Relaxed structures: PtS2

In PtS2, one Pt atom in 9 was replaced by B, Na or Zr. All runs used one cell of 27 atoms, in which the atoms and the lattice relaxed.

B substituting for Pt in PtS2 (P-3m1), 1 in 9, relaxed in rev-vdW-DF2 (VASP):
27
Lattice="-0.1192 6.1643 5.0304 -5.2789 3.1854 -5.0304 -5.2535 -3.0331 5.0814" pbc="T T T"
S -1.823 1.226 -1.396
S -3.601 4.179 -1.265
S -5.287 7.349 -1.255
S -5.342 1.089 -1.205
S -7.146 4.19 -1.19
S -9.154 0.987 -0.941
Pt -5.358 3.15 0.012
Pt -1.824 3.153 -0.003
Pt -3.581 6.197 -0.003
B -5.112 8.848 -0.003
Pt -8.913 3.176 0.136
S -3.564 2.104 1.21
S -5.357 5.212 1.238
S -7.105 2.125 1.307
S -7.094 4.209 3.839
S -3.546 4.18 3.769
S -5.299 1.102 3.866
Pt -3.553 6.271 4.94
Pt -1.783 3.141 5.01
Pt -5.307 3.179 5.065
Pt -7.207 6.243 5.096
S -1.536 5.386 6.017
S -3.531 2.135 6.281
S -7.077 2.172 6.341
S -8.979 5.217 6.331
S -5.314 5.248 6.266
S -5.409 -0.844 6.472

Na substituting for Pt in PtS2 (P-3m1), 1 in 9, spin-polarized, relaxed in rev-vdW-DF2 (VASP):
{"group": "R-3m", "cell": {"a": 10.846, "c": 14.658}, "sites": [["Na", "3a", 0, 0, 0], ["Pt", "6c", 0, 0, 0.333], ["Pt", "18f", 0, 0.3367, 0], ["S", "18h", 0.087, 0.5435, 0.5782], ["S", "18h", 0.1104, 0.2208, 0.25], ["S", "18h", 0.1106, 0.2211, 0.5839]]}

Zr substituting for Pt in PtS2 (P-3m1), 1 in 9, relaxed in rev-vdW-DF2 (VASP):
27
Lattice="-0.0003 6.1351 5.4548 -5.3198 3.0766 -5.4632 -5.3206 -3.0767 5.4637" pbc="T T T"
S -1.951 1.109 -1.5
S -5.285 7.068 -1.367
S -8.851 1.042 -1.252
S -5.303 1.007 -1.257
S -3.514 4.076 -1.276
S -7.083 4.122 -1.244
Pt -8.847 3.08 0.019
Pt -5.305 3.068 -0.023
Pt -7.07 6.159 0.012
S -7.073 2.047 1.243
S -3.538 2.052 1.232
S -5.292 5.111 1.233
S -5.292 1.019 4.224
S -7.073 4.084 4.215
S -3.539 4.078 4.225
Pt -7.071 -0.029 5.445
Pt -8.847 3.05 5.439
Pt -5.306 3.062 5.48
Pt -7.099 6.133 5.456
Pt -3.531 6.133 5.456
Zr -0.316 6.133 5.456
S -7.083 2.008 6.701
S -3.514 2.055 6.732
S -8.851 5.089 6.709
S -5.303 5.124 6.714
S -5.285 -0.937 6.825
S -1.951 5.021 6.956

Zr substituting for Pt in PtS2 (P-3m1), 1 in 9, relaxed in r2SCAN+rVV10 (VASP):
27
Lattice="-0.0003 6.1039 5.6018 -5.2897 3.0583 -5.6073 -5.2914 -3.0589 5.6085" pbc="T T T"
S -1.929 1.105 -1.473
S -5.268 7.012 -1.372
S -8.773 1.046 -1.278
S -5.275 1 -1.255
S -3.501 4.061 -1.27
S -7.052 4.091 -1.244
Pt -8.803 3.062 0.015
Pt -5.281 3.051 -0.023
Pt -7.041 6.114 0.01
S -7.036 2.036 1.24
S -3.525 2.042 1.231
S -5.271 5.08 1.232
S -5.272 1.019 4.373
S -7.037 4.062 4.366
S -3.525 4.057 4.373
Pt -7.042 -0.016 5.595
Pt -8.804 3.037 5.591
Pt -5.281 3.048 5.628
Pt -7.052 6.101 5.604
Pt -3.518 6.101 5.603
Zr -0.255 6.101 5.603
S -7.053 2.007 6.85
S -3.502 2.038 6.874
S -8.773 5.052 6.884
S -5.275 5.098 6.86
S -5.269 -0.912 6.976
S -1.93 4.995 7.076
